Relaxed structures: AlYO3

Films of AlYO3 with (11-20) faces were cut to different thicknesses. Each has the bulk's composition, and bare surfaces. Indices refer to the conventional cell of the ordered crystal (P3m1). The in-plane lattice was held at the bulk's, and all atoms relaxed.

The (11-20) surface of AlYO3 (P3m1), 5.0 Å film, relaxed in LDA (VASP):
15
Lattice="6.0424 0 0 0 5.7169 0 0 0 16.3004" pbc="T T F"
O 1.219 3.82 5.552
Y 5.514 4.62 6.133
O 3.923 3.206 6.378
Al 2.285 3.526 6.825
O 0.04 0.835 6.858
Al 1.226 0.642 8.15
Y 4.706 2.104 8.15
O 2.214 2.193 8.15
O 5.877 3.894 8.15
O 2.314 4.886 8.15
O 0.04 0.835 9.442
Al 2.285 3.526 9.475
O 3.923 3.206 9.922
Y 5.514 4.62 10.167
O 1.219 3.82 10.748

The (11-20) surface of AlYO3 (P3m1), 6.6 Å film, relaxed in LDA (VASP):
20
Lattice="6.0424 0 0 0 5.7169 0 0 0 17.9507" pbc="T T F"
O 3.465 2.807 6.334
Y 4.937 4.291 6.264
O 1.151 4.352 6.604
O 3.616 0.095 6.721
O 0.863 1.39 7.067
Al 1.886 2.854 7.188
Al 1.948 5.715 7.398
Y 4.542 1.637 8.001
O 5.28 3.628 8.192
O 2.524 2.769 8.857
O 2.524 5.628 9.093
O 5.28 0.769 9.759
Y 4.542 4.495 9.95
Al 1.948 2.857 10.553
Al 1.886 5.713 10.763
O 0.863 4.248 10.884
O 3.616 2.953 11.23
O 1.151 1.493 11.347
O 3.465 5.665 11.616
Y 4.937 1.432 11.687

The (11-20) surface of AlYO3 (P3m1), 8.3 Å film, relaxed in LDA (VASP):
25
Lattice="6.0424 0 0 0 5.7169 0 0 0 19.6009" pbc="T T F"
O 0.883 1.558 6.109
Y 4.942 4.49 6.312
O 3.572 2.911 6.399
O 1.238 4.586 6.475
Al 1.849 2.948 6.753
Al 1.888 0.398 7.126
O 3.653 0.174 7.266
Y 5.082 1.757 8.084
O 5.462 3.833 8.145
O 1.64 1.894 8.294
O 5.627 0.631 9.8
O 3.863 2.389 9.8
Al 2.134 2.675 9.8
O 2.184 4.408 9.8
Y 4.323 4.635 9.8
O 1.64 1.894 11.307
Y 5.082 1.757 11.517
O 5.462 3.833 11.455
O 3.653 0.174 12.335
Al 1.888 0.398 12.475
Al 1.849 2.948 12.848
O 1.238 4.586 13.126
O 3.572 2.911 13.202
Y 4.942 4.49 13.289
O 0.883 1.558 13.492

The (11-20) surface of AlYO3 (P3m1), 9.9 Å film, relaxed in LDA (VASP):
30
Lattice="6.0424 0 0 0 5.7169 0 0 0 21.2511" pbc="T T F"
O 3.473 2.94 5.958
O 1.093 4.484 5.961
O 0.795 1.605 6.054
Y 4.866 4.454 6.071
Al 1.776 0.266 6.436
Al 1.804 2.972 6.574
O 3.451 0.174 6.751
O 5.441 3.701 7.865
Y 4.386 1.851 7.973
O 2.179 2.467 8.217
O 5.671 0.735 9.208
Al 2.287 2.789 9.94
Y 5.461 4.475 9.903
O 4.025 2.722 10.036
O 1.632 4.383 10.272
O 1.632 1.524 10.979
O 4.025 5.58 11.216
Y 5.461 1.617 11.348
Al 2.287 5.647 11.311
O 5.671 3.593 12.043
O 2.179 5.325 13.035
Y 4.386 4.709 13.278
O 5.441 0.842 13.386
O 3.451 3.032 14.5
Al 1.804 0.114 14.677
Al 1.776 3.125 14.815
Y 4.866 1.596 15.181
O 0.795 4.463 15.197
O 3.473 0.082 15.293
O 1.093 1.626 15.29
